Crystal record: TiV3Mo2N6 (P3m1)

This crystal was built from TiW3Mo2N6 (P3m1; itself made from MoN by substitution) by replacing W by V.

We optimised the atoms and lattice with plane-wave PBE in VASP, keeping the symmetry. For comparison we relaxed it with the machine-learned potential PET-OMat-S.

Computing times, on virtual CPUs of a shared server
Method | k-points | One run
PBE (VASP) | 12×12×2 | 2.3 min on 4 CPUs
r2SCAN (VASP) | 12×12×2 | 2.9 min on 8 CPUs
PET-OMat-S | n/a | under 1 s on 1 CPU
One run is the wall time to compute the 12-atom cell from scratch, at fixed geometry with those k-points, plus any analysis of its bands, orbitals and charges, which differs between methods.

The density of states is a broadened average over interpolated bands, and can be 20% or more from the value at the Fermi level itself.

Property | Method and value
Formation energy (eV/atom) | PBE gives −0.920, PET-OMat-S gives −0.956
Volume per atom (Å³) | PBE gives 9.36, PET-OMat-S gives 9.36
Bulk modulus (GPa) | PET-OMat-S gives 315
Density of states within 0.4 eV of E_F (states/eV per atom) | PBE gives 0.51

It has no band gap in PBE, and the states at the Fermi level are mainly V d and Mo d.

At 0 K, PET-OMat-S finds it unstable, with imaginary vibration in a supercell of 48 atoms (down to 57i cm⁻¹).

The crystal is trigonal, P3m1 (No. 156), with a = 2.817 Å, c = 16.342 Å. Its sites are N 1c (2/3, 1/3, 0.0740), 1b (1/3, 2/3, 0.2416), 1c (2/3, 1/3, 0.4194), 1b (1/3, 2/3, 0.5961), 1c (2/3, 1/3, 0.7546), 1b (1/3, 2/3, 0.9147); Ti 1a (0, 0, 0.1590); Mo 1a (0, 0, 0.3301), 1a (0, 0, 0.5061); V 1a (0, 0, 0.9956), 1a (0, 0, 0.6739), 1a (0, 0, 0.8350).